Monoclinic NbCu from first principles

This crystal was built from NbRh (P2/m) by replacing Rh by Cu.

We optimised the atoms and lattice with plane-wave r2SCAN in our DFT code, keeping the symmetry. For comparison we relaxed it with the hybrid HSE06 (our DFT code), PBEsol (our DFT code) and the machine-learned potential PET-OMat-S.

Computing times, on virtual CPUs of a shared AMD EPYC server
Method | k-points | One run
r2SCAN (our DFT code) | 8×13×5 | 62 s on 1 CPU
PBEsol (our DFT code) | 8×13×5 | 41 s on 1 CPU
r2SCAN (our DFT code, second run) | 8×13×5 | 40 s on 1 CPU
SCAN+rVV10 (VASP) | 8×13×5 | not given
HSE06 (our DFT code) | 7×11×4 | 51 s on 4 CPUs
HISS (our DFT code) | 7×11×4 | 58 s on 4 CPUs
PET-OMat-S | n/a | under 1 s on 1 CPU
One run is the wall time to compute the 6-atom cell from scratch, at fixed geometry with those k-points, plus any analysis of its bands, orbitals and charges, which differs between methods.

r2SCAN: This metal's phonons change too much with the k-mesh or smearing to give. HSE06 tends to make a metal's bands too wide and its moments too large, so a GGA is often nearer to measurement. The density of states is a broadened average over interpolated bands, and can be 20% or more from the value at the Fermi level itself.

Property | Method and value
Formation energy (eV/atom) | r2SCAN gives 0.087, HSE06 gives 0.155, PBEsol gives 0.079, PET-OMat-S gives 0.092
Volume per atom (Å³) | r2SCAN gives 14.79, HSE06 gives 14.88, PBEsol gives 14.48, PET-OMat-S gives 15.12
Density of states at E_F (states/eV per atom) | r2SCAN gives 0.83, HSE06 gives 0.65, PBEsol gives 0.86

It has no band gap in r2SCAN, and the states at the Fermi level are mainly Nb d. It has none in HSE06 or HISS either.

At 0 K, PBEsol finds it unstable against strain. In r2SCAN it is unstable against its elements.

The crystal is monoclinic (P2/m). Its primitive cell in JSON:
{"lattice_angstrom": [[4.833, 0.0, 0.0619], [0.0, 2.7194, 0.0], [-1.6058, 0.0, 6.7314]], "species": ["Nb", "Nb", "Nb", "Cu", "Cu", "Cu"], "fractional": [[0.0, 0.0, 0.0], [0.2328, 0.0, 0.6689], [0.7672, 0.0, 0.3311], [0.5, 0.5, 0.0], [0.2856, 0.5, 0.3336], [0.7144, 0.5, 0.6664]]}